Magnetic moments of Sr4Co9In13 (P-6m2)

The starting structure is that of Sr4Au9In13 (P-6m2), with Au replaced by Co.

Method
VASP relaxed the atoms and the lattice in PBE, with PBE PAW potentials (Co, Sr_sv, In_d), a 520 eV cutoff, Gaussian smearing of 0.1 eV and 3×3×6 k-points along the computed cell's own vectors. The spins are collinear and spin–orbit coupling is left out, so no moment has an orbital part. An atom's moment is the part within a sphere round it, so the atoms' moments needn't add up to the cell's. In a test, such moments on V to Ni lay typically 0.2 to 0.4 μB from measured ordered moments.

Computing times, on virtual CPUs of a shared server
Method | k-points | Work | Runs | Total CPU time
PBE (VASP) | 3×3×6 | 1 cell of 26 atoms, relaxed | 4 | 48 h
A total includes any relaxation, mostly from another method's geometry, and further runs for band edges, spin states, other properties or references, whose cells and meshes can differ.

The PBE formation energy is against the pure elements, each relaxed by the same method, and has no fitted corrections. In a test on known compounds, such values lay typically 0.05 eV per atom from measured enthalpies, and over 0.18 in one case of ten. It doesn't show whether the crystal is stable against other compounds.

Structure
The crystal is hexagonal (P-6m2). Its 26-atom cell in JSON:
{"lattice_angstrom": [[12.0395, 0.0, 0.0], [-6.0197, 10.4265, 0.0], [0.0, 0.0, 4.4161]], "species": ["Co", "Co", "Co", "Co", "Co", "Co", "Co", "Co", "Co", "Sr", "Sr", "Sr", "Sr", "In", "In", "In", "In", "In", "In", "In", "In", "In", "In", "In", "In", "In"], "fractional": [[0.1241, 0.8759, 0.0], [0.535, 0.2675, 0.0], [0.1241, 0.2482, 0.0], [0.7325, 0.465, 0.0], [0.7325, 0.2675, 0.0], [0.4575, 0.915, 0.5], [0.7518, 0.8759, 0.0], [0.4575, 0.5425, 0.5], [0.085, 0.5425, 0.5], [0.872, 0.128, 0.5], [0.2559, 0.128, 0.5], [0.872, 0.7441, 0.5], [0.3333, 0.6667, 0.0], [0.6213, 0.6252, 0.0], [0.3748, 0.9961, 0.0], [0.6213, 0.9961, 0.0], [0.0039, 0.3787, 0.0], [0.8365, 0.4182, 0.5], [0.5818, 0.1635, 0.5], [0.3748, 0.3787, 0.0], [0.1991, 0.3982, 0.5], [0.5818, 0.4182, 0.5], [0.0039, 0.6252, 0.0], [0.1991, 0.8009, 0.5], [0.6018, 0.8009, 0.5], [0.0, 0.0, 0.0]]}

Spin moments in μB, in the same order of atoms:
PBE: −0.70 1.10 −0.70 1.10 1.10 0.28 −0.70 0.28 0.28 0.00 0.00 0.00 0.01 0.00 0.00 0.00 0.00 −0.03 −0.03 0.00 0.01 −0.03 0.00 0.01 0.01 0.04

Results
Net spin moment of the 26-atom cell: PBE gives 2.00 μB
Formation energy: PBE gives 0.007 eV/atom
Volume: PBE gives 21.32 Å³ per atom

In PBE the state given has antiparallel spins that don't cancel, and no gap or one of under 0.1 eV. Its spins started with sizes of 2.5 μB on Co. The crystal was first relaxed from a start with parallel spins, and two other patterns of signs were then tried at that geometry. Both ended with much the same moments as the first. An order that wasn't tried may lie lower. The relaxation kept the symmetry of the atoms and their starting spins. Any distortions of under 0.02 Å were then averaged out.